Relaxed structures: Sn3Ge3Si2

One point defect at a time was put into Sn3Ge3Si2: Sn-on-Si antisite (next to 1 Ge and 3 Sn); Si interstitial. The perfect cell has 32 atoms. Its lattice was held, and the atoms relaxed.

Sn3Ge3Si2 (P3m1), relaxed in PBE:
{"group": "P3m1", "cell": {"a": 4.252, "c": 13.982}, "sites": [["Ge", "1a", 0, 0, 0.099], ["Ge", "1a", 0, 0, 0.5863], ["Ge", "1c", "2/3", "1/3", 0.3262], ["Si", "1a", 0, 0, 0.9252], ["Si", "1c", "2/3", "1/3", 0.1512], ["Sn", "1a", 0, 0, 0.3955], ["Sn", "1b", "1/3", "2/3", 0.6553], ["Sn", "1b", "1/3", "2/3", 0.8613]]}

A neutral Sn-on-Si antisite (next to 1 Ge and 3 Sn) in Sn3Ge3Si2 (P3m1), 32-atom cell, relaxed in PBE:
{"group": "P3m1", "cell": {"a": 8.503, "c": 13.982}, "sites": [["Ge", "1b", "1/3", "2/3", 0.4119], ["Ge", "1b", "1/3", "2/3", 0.8899], ["Ge", "1c", "2/3", "1/3", 0.6737], ["Ge", "3d", 0.1663, 0.3326, 0.6721], ["Ge", "3d", 0.3322, 0.1661, 0.4154], ["Ge", "3d", 0.3338, 0.1669, 0.9004], ["Si", "1c", "2/3", "1/3", 0.8485], ["Si", "3d", 0.1661, 0.3322, 0.8461], ["Si", "3d", 0.3328, 0.1664, 0.0744], ["Sn", "1a", 0, 0, 0.1394], ["Sn", "1a", 0, 0, 0.3453], ["Sn", "1b", "1/3", "2/3", 0.0766], ["Sn", "1b", "1/3", "2/3", 0.6032], ["Sn", "3d", 0.3334, 0.1667, 0.6047], ["Sn", "3d", 0.5017, 0.0034, 0.3473], ["Sn", "3d", 0.5088, 0.0177, 0.1435]]}

A neutral Si interstitial in Sn3Ge3Si2 (P3m1), 32-atom cell, relaxed in PBE:
{"group": "P3m1", "cell": {"a": 8.503, "c": 13.982}, "sites": [["Ge", "1a", 0, 0, 0.6727], ["Ge", "1c", "2/3", "1/3", 0.418], ["Ge", "1c", "2/3", "1/3", 0.8984], ["Ge", "3d", 0.1688, 0.3377, 0.4173], ["Ge", "3d", 0.1695, 0.3389, 0.8964], ["Ge", "3d", 0.5007, 0.0013, 0.6763], ["Si", "1a", 0, 0, 0.0211], ["Si", "1a", 0, 0, 0.8485], ["Si", "1c", "2/3", "1/3", 0.0716], ["Si", "3d", 0.1617, 0.3234, 0.0729], ["Si", "3d", 0.5004, 0.0007, 0.85], ["Sn", "1b", "1/3", "2/3", 0.1361], ["Sn", "1b", "1/3", "2/3", 0.3431], ["Sn", "1c", "2/3", "1/3", 0.6074], ["Sn", "3d", 0.1679, 0.3359, 0.6079], ["Sn", "3d", 0.3323, 0.1662, 0.3522], ["Sn", "3d", 0.3437, 0.1718, 0.1464]]}
